Relaxed structures: AgCu2Al2

In AgCu2Al2, every Al atom was replaced by Ti or Co. Each began in the structure of AgCu2Al2, and the atoms and the lattice relaxed within its symmetry.

AgCu2Al2 (R3m), relaxed in PBE (VASP):
{"group": "R3m", "cell": {"a": 2.828, "c": 31.836}, "sites": [["Ag", "3a", 0, 0, 0.8009], ["Al", "3a", 0, 0, 0.3955], ["Al", "3a", 0, 0, 0.6006], ["Cu", "3a", 0, 0, 0.2049], ["Cu", "3a", 0, 0, 0.9982]]}

AgCu2Co2 (R3m), held on the lattice of AgCu2Al2, spin-polarized, relaxed in PBE (VASP):
{"group": "R3m", "cell": {"a": 2.828, "c": 31.835}, "sites": [["Ag", "3a", 0, 0, 0.7999], ["Co", "3a", 0, 0, 0.3943], ["Co", "3a", 0, 0, 0.6016], ["Cu", "3a", 0, 0, 0.206], ["Cu", "3a", 0, 0, 0.9982]]}
